Relaxed structures: NbSeTe

A second layer was laid on a sheet of NbSeTe, in different stackings. The atoms and the in-plane lattice relaxed, and the threefold axis kept the layers from sliding.

A sheet of NbSeTe, relaxed in PBE+D3(BJ) (GPAW):
3
Lattice="3.5328 0 0 -1.7664 3.0595 0 0 0 16.5281" pbc="T T F"
Se 0 2.04 6.507
Nb 1.766 1.02 8.102
Te 0 2.04 10.023

A sheet of NbSeTe, two layers, parallel, Se over Te, relaxed in PBE+D3(BJ) (GPAW):
6
Lattice="3.5273 0 0 -1.7637 3.0547 0 0 0 23.733" pbc="T T F"
Se 0 0 6.575
Nb 0 2.036 8.179
Te 0 0 10.091
Se 0 0 13.642
Nb 0 2.036 15.23
Te 0 0 17.156

A sheet of NbSeTe, two layers, parallel, Se over a hollow, relaxed in PBE+D3(BJ) (GPAW):
6
Lattice="3.5232 0 0 -1.7616 3.0512 0 0 0 23.033" pbc="T T F"
Se 0 0 6.498
Nb 0 2.034 8.102
Te 0 0 10.021
Se 1.762 1.017 13.013
Nb 0 0 14.61
Te 1.762 1.017 16.53

A sheet of NbSeTe, two layers, turned 180°, Se over Te, relaxed in PBE+D3(BJ) (GPAW):
6
Lattice="3.5275 0 0 -1.7637 3.0549 0 0 0 23.733" pbc="T T F"
Se 0 0 6.581
Nb 0 2.037 8.183
Te 0 0 10.096
Se 0 0 13.637
Nb 1.764 1.018 15.225
Te 0 0 17.151

A sheet of NbSeTe, two layers, turned 180°, Se over a hollow, relaxed in PBE+D3(BJ) (GPAW):
6
Lattice="3.5257 0 0 -1.7629 3.0534 0 0 0 23.033" pbc="T T F"
Se 0 0 6.574
Nb 0 2.036 8.184
Te 0 0 10.09
Se 1.763 1.018 12.942
Nb 0 2.036 14.529
Te 1.763 1.018 16.454
